Crystal record: Pd2PtSe6 (R-3)

Pd2PtSe6 was built from PdTe2 (P-3m1) by replacing Te by Se, then replacing 33.3% of the Pd by Pt in an ordered pattern.

Method
Our DFT code relaxed the cell in r2SCAN+rVV10, with our DFT code's soft PAW datasets, plane waves to 500 eV, Gaussian smearing of 0.1 eV. That geometry also served for the hybrid HSE06 (our DFT code). A copy was also relaxed with rVV10 (our DFT code).

Computing times, on virtual CPUs of a shared Intel Xeon server
Method | k-points | One run
r2SCAN+rVV10 (our DFT code) | 6×6×6 | 2.1 min on 1 CPU
r2SCAN+rVV10 (VASP) | 6×6×6 | not given
rVV10 (our DFT code) | 6×6×6 | 79 s on 1 CPU
r2SCAN (VASP) | 6×6×6 | not given
HSE06 (our DFT code) | 6×6×6 | 84 s on 8 CPUs
HSE12 (our DFT code) | 6×6×6 | 90 s on 8 CPUs
PBEsol+DMFT (w2dynamics) | 6×6×6 | not given
One run is the wall time to compute the 9-atom cell from scratch, at fixed geometry with those k-points, plus any analysis of its bands, orbitals and charges, which differs between methods. DMFT's k-points and times are for primitive cells, which can have fewer atoms, and one run covers its bands and all the iterations of its loop.

HSE06 tends to make a metal's bands too wide and its moments too large, so a GGA is often nearer to measurement. The density of states is a broadened average over interpolated bands, and can be 20% or more from the value at the Fermi level itself.

Structure
The crystal is trigonal (R-3). Its primitive cell in POSCAR format:
Pd2PtSe6
1.0
1.8736 -3.2451 -4.976
-3.7471 0 -4.976
1.8736 3.2451 -4.976
Pt Pd Se
1 2 6
Direct
0 0 0
0.3338 0.3338 0.3338
0.6662 0.6662 0.6662
0.5805 0.9146 0.2448
0.9146 0.2448 0.5805
0.2448 0.5805 0.9146
0.7552 0.4195 0.0854
0.0854 0.7552 0.4195
0.4195 0.0854 0.7552

Properties
Property | r2SCAN+rVV10 | HSE06 | rVV10
Formation energy (eV/atom) | −0.361 | n/a | −0.292
Volume per atom (Å³) | 20.17 | n/a | 21.27
Bulk modulus (GPa) | n/a | n/a | 61
Density of states within 0.4 eV of E_F (states/eV per atom) | 0.35 | 0.27 | 0.41
Shear modulus (GPa) | n/a | n/a | 26

It has no band gap in r2SCAN+rVV10, and the states at the Fermi level are mainly Se p and Pd d. It has none in HSE06 or HSE12 either. Dynamical mean-field theory (PBEsol+DMFT in w2dynamics; U = 5.1 eV and J = 0.7 eV on Pd d; a static U of 3 eV on Se p) describes the paramagnet at 600 K. Such results depend on U and J, and some true Mott insulators stay metals. The paramagnet is a Fermi liquid. It has a mass enhancement of 1.0 and no large unscreened d moment.

Stability
At 0 K, r2SCAN+rVV10 finds no imaginary vibration at the zone centre. Its r2SCAN+rVV10 energy of mixing from PdSe2 and PtSe2 in the P-3m1 structure is +4 meV/atom.